Relaxed structures: ZrHfSi2

Films of ZrHfSi2 with (010) faces were cut to different thicknesses. Each has the bulk's composition, and bare surfaces. Indices refer to the conventional cell of the ordered crystal (P21/m). The in-plane lattice was held at the bulk's, and all atoms relaxed.

The (010) surface of ZrHfSi2 (P21/m), 3.8 Å film, relaxed in PBEsol:
8
Lattice="6.8834 0.0004 0 -0.0187 5.2398 0 0 0 14.882" pbc="T T F"
Si 3.658 0.549 6.387
Si 0.277 2.09 6.395
Zr 4.644 3.219 6.588
Hf 1.204 4.638 6.723
Hf 5.661 0.602 8.159
Zr 2.221 2.021 8.293
Si 6.588 3.15 8.487
Si 3.207 4.691 8.495

The (010) surface of ZrHfSi2 (P21/m), 5.6 Å film, relaxed in PBEsol:
12
Lattice="6.8834 0.0004 0 -0.0187 5.2398 0 0 0 16.764" pbc="T T F"
Si 3.711 0.556 6.414
Si 0.273 2.066 6.406
Zr 4.648 3.201 6.604
Hf 1.191 4.667 6.695
Hf 5.679 0.626 8.382
Zr 2.23 1.993 8.382
Si 6.577 3.322 8.382
Si 3.182 4.52 8.382
Hf 1.191 4.667 10.069
Zr 4.648 3.201 10.16
Si 3.711 0.556 10.35
Si 0.273 2.066 10.358

The (010) surface of ZrHfSi2 (P21/m), 7.5 Å film, relaxed in PBEsol:
16
Lattice="6.8834 0.0004 0 -0.0187 5.2398 0 0 0 18.6459" pbc="T T F"
Si 3.669 0.555 6.439
Si 0.236 2.085 6.436
Zr 4.617 3.221 6.635
Hf 1.164 4.664 6.688
Hf 5.657 0.647 8.33
Zr 2.207 1.98 8.345
Si 6.574 3.346 8.403
Si 3.132 4.523 8.403
Si 3.733 0.717 10.243
Si 0.291 1.894 10.243
Zr 4.657 3.26 10.301
Hf 1.208 4.593 10.316
Hf 5.701 0.577 11.958
Zr 2.248 2.019 12.011
Si 6.628 3.155 12.21
Si 3.196 4.685 12.207
